Crystal record: Sn3Si11 (R3m)

Sn3Si11 was derived from Ge3Si11 (R3m; itself made from Si by substitution) by replacing Ge by Sn.

r2SCAN: meta-GGA DFT, gave the structure
HSE06: hybrid DFT, at the r2SCAN geometry

Computing times, on virtual CPUs of a shared AMD EPYC server
Method | k-points | One run
r2SCAN | 8×8×8 | 3.7 min on 1 CPU
r2SCAN+rVV10 | 8×8×8 | 2.5 min on 6 CPUs
PBE0 | 5×5×5 | 59 s on 6 CPUs
HSE06 | 8×8×8 | 96 s on 16 CPUs
One run is the wall time to compute the 14-atom cell from scratch, at fixed geometry with those k-points, plus any analysis of its bands, orbitals and charges, which differs between methods.

For the thermal conductivity, force constants were fitted to randomly displaced supercells, with k-meshes of their own, for the phonons' Boltzmann equation with three-phonon, four-phonon and isotope scattering. The crystal is perfect, ordered and at its 0 K volume, and conduction and scattering by electrons are left out. With r2SCAN or PBEsol, half of about 90 measured crystals came within a fifth and nine in ten within a factor of 2, not counting the softest and most anharmonic, for which no value is given. Where a gap was too narrow for Born charges, long-range dipole forces are left out, which in tests changed a value by up to about 10%. A random alloy can conduct several times less than an ordered one, and tens of times less if its masses differ widely. A learned potential lacks long-range dipole forces, and is typically 10 to 25% from DFT.

data_Sn3Si11
_symmetry_space_group_name_H-M 'R3m'
_symmetry_Int_Tables_number 160
_cell_length_a 4.017
_cell_length_b 4.017
_cell_length_c 69.206
_cell_angle_alpha 90
_cell_angle_beta 90
_cell_angle_gamma 120
loop_
_atom_site_label
_atom_site_fract_x
_atom_site_fract_y
_atom_site_fract_z
Si1 0 0 0.0353
Si2 0 0 0.3582
Si3 0 0 0.0692
Si4 0 0 0.4648
Si5 0 0 0.7877
Si6 0 0 0.4987
Si7 0 0 0.8944
Si8 0 0 0.2173
Si9 0 0 0.6058
Si10 0 0 0.9285
Si11 0 0 0.6396
Sn1 0 0 0.7501
Sn2 0 0 0.1797
Sn3 0 0 0.3206

Property | Method and value
Band gap (eV) | r2SCAN gives 0.26, HSE06 gives 0.58
Formation energy (eV/atom) | r2SCAN gives 0.131
Volume per atom (Å³) | r2SCAN gives 23.02
Mean lattice thermal conductivity at 300 K (W/(m K)) | r2SCAN gives 44.4

PBE0 typically makes a semiconductor's gap 0.5 eV too wide. The hybrid PBE0 in a DFT program disagrees on the band gap, giving 1.23 eV. The machine-learned potential PET-OMAD-S disagrees on the mean lattice thermal conductivity at 300 K, giving 25.6 W/(m K).

At 0 K, r2SCAN finds no imaginary vibration at the zone centre. In r2SCAN it is unstable against its elements.